Crystal record: CuAu2Zn (I-4m2)

CuAu2Zn was derived from NiAu2Zn (I-4m2) by replacing Ni by Cu.

How was it computed?
r2SCAN: meta-GGA DFT (our DFT code), gave the structure
HSE06: hybrid DFT (our DFT code), relaxed for itself

Computing times, on virtual CPUs of a shared AMD EPYC server
Method | k-points | One run
r2SCAN (our DFT code) | 12×12×12 | 67 s on 1 CPU
r2SCAN+rVV10 (VASP) | 12×12×12 | not given
HSE06 (our DFT code) | 10×10×10 | 39 s on 8 CPUs
HSEsol (our DFT code) | 10×10×10 | 46 s on 6 CPUs
One run is the wall time to compute the 4-atom cell from scratch, at fixed geometry with those k-points, plus any analysis of its bands, orbitals and charges, which differs between methods.

The plasma energy is the unscreened one, from the bands' slopes on the Fermi surface, which was sampled on a fine grid of its own, and not on the k-mesh. It is not the plasmon's energy, which is shifted by transitions between bands. Among metals that have been measured, Drude fits to optical data mostly come within 10% of such values for simple and noble metals. They are up to about 40% lower for transition metals and their compounds, and lower still for strongly correlated ones. The mean over directions is a root mean square. Spin-orbit coupling can matter with Au: in tests on metals with 5d elements, it lowered the plasma energy by 5% typically and 17% at most. The resistivity is only the part that phonons cause in a perfect, ordered crystal, by the Boltzmann equation with harmonic phonons and no thermal expansion. In tests, half of 74 compounds measured 1.1 to 2 times r2SCAN's value, or 1.2 to 2.1 times PBEsol's, in part from their defects. A quarter measured more, carbides often several times as much, and a few about a third less than was computed. Spin-orbit coupling is left out, and can matter with Au: in tests with Ta, W, Re, Ir and Pt, leaving it out put the resistivity 4 to 36% low. The mean over directions is the inverse of the mean conductivity, and is near a polycrystal's value. HSE06 tends to make a metal's bands too wide and its moments too large, so a GGA is often nearer to measurement.

What does the calculation predict?
Formation energy (eV/atom): r2SCAN gives −0.135, HSE06 gives −0.174
Volume per atom (Å³): r2SCAN gives 15.14, HSE06 gives 15.43
Resistivity from phonons at 300 K (mean over directions), in μΩ cm: r2SCAN gives 6.76
Drude plasma energy (mean over directions), in eV: r2SCAN gives 8.31

It has no band gap in r2SCAN. It has none in HSE06 or HSEsol either.

What is known of its stability?
At 0 K, r2SCAN finds no imaginary vibration in a supercell of 500 atoms.

Where are the atoms?
The crystal is tetragonal (I-4m2). Its primitive cell in extended XYZ format, in Å:
4
Lattice="-1.9123 1.9123 4.1401 1.9123 -1.9123 4.1401 1.9123 1.9123 -4.1401" pbc="T T T"
Cu 0 0 0
Zn 0 1.912 2.07
Au 0 0 4.14
Au 1.912 0 2.07